Computed properties of FeNi3O4 (Pm-3m)

This crystal was modelled from FeO (Fm-3m) by replacing 75% of the Fe by Ni in an ordered pattern.

Structure relaxed by PBE in the program VASP. Relaxed separately: the machine-learned potential PET-OMat-S.

Computing times, on virtual CPUs of a shared server
Method | k-points | One run
PBE (VASP) | 9×9×9 | 2.6 min on 1 CPU
PET-OMat-S | n/a | under 1 s on 1 CPU
One run is the wall time to compute the 8-atom cell from scratch, at fixed geometry with those k-points, plus any analysis of its bands, orbitals and charges, which differs between methods.

The density of states is a broadened average over interpolated bands, and can be 20% or more from the value at the Fermi level itself. The orbitals' densities at the program's own Fermi level add up to more than the PBE density of states. Two such values in three are over 10% too low, and some by half. PBE often misses the gap of magnetic compounds like this one. Bulk FeNi3O4 was computed with parallel spins. At its relaxed geometry under PBE, the lower of two antiparallel starts ends about 170 meV per magnetic atom lower, so the moment, gap and stability given are not the ground state's.

The crystal is cubic, Pm-3m (No. 221), with a = 4.252 Å. Its sites are O 3c (0, 1/2, 1/2), 1a (0, 0, 0); Ni 3d (0, 0, 1/2); Fe 1b (1/2, 1/2, 1/2).

Formation energy (eV/atom): PBE gives −0.613
Spin moment per atom (μB): PBE gives 1.24
Volume per atom (Å³): PBE gives 9.61, PET-OMat-S gives 9.74
Bulk modulus (GPa): PET-OMat-S gives 186
Density of states within 0.4 eV of E_F (states/eV per atom): PBE gives 0.82

It has no band gap in PBE, and the states at the Fermi level are mainly Ni d and Fe d.

At 0 K, PET-OMat-S finds no imaginary vibration in a supercell of 64 atoms. Its PBE energy of mixing from FeO and NiO in the Fm-3m structure is +6 meV/atom.